Relaxed structures: MnFeNi

Films of MnFeNi with (11-20) faces were cut to different thicknesses. Each has the bulk's composition, and bare surfaces. The in-plane lattice was held at the bulk's, and all atoms relaxed.

The (11-20) surface of MnFeNi (P3m1), 3.6 Å film, spin-polarized, relaxed in PBEsol (doubtful):
9
Lattice="5.9791 0 0 0 4.2062 0 0 0 15.4275" pbc="T T F"
Mn 4.066 3.543 6.311
Fe 1.923 0.66 6.532
Ni 0.008 2.082 6.531
Mn 4.012 1.482 7.714
Fe 1.984 2.781 7.714
Ni 5.928 4.197 7.714
Fe 1.923 0.66 8.895
Ni 0.008 2.082 8.897
Mn 4.066 3.543 9.116

The (11-20) surface of MnFeNi (P3m1), 6.1 Å film, relaxed in PBEsol (doubtful):
15
Lattice="5.9791 0 0 0 4.2062 0 0 0 17.855" pbc="T T F"
Fe 2.045 0.7 6.644
Ni 5.967 2.1 6.567
Mn 3.929 3.534 6.649
Mn 3.938 1.329 7.658
Fe 2.063 2.858 7.67
Ni 0.004 4.197 7.656
Fe 2.058 0.714 8.927
Ni 0 2.095 8.927
Mn 3.904 3.508 8.927
Mn 3.938 1.329 10.197
Fe 2.063 2.858 10.185
Ni 0.004 4.197 10.199
Fe 2.045 0.7 11.211
Mn 3.929 3.534 11.206
Ni 5.967 2.1 11.288
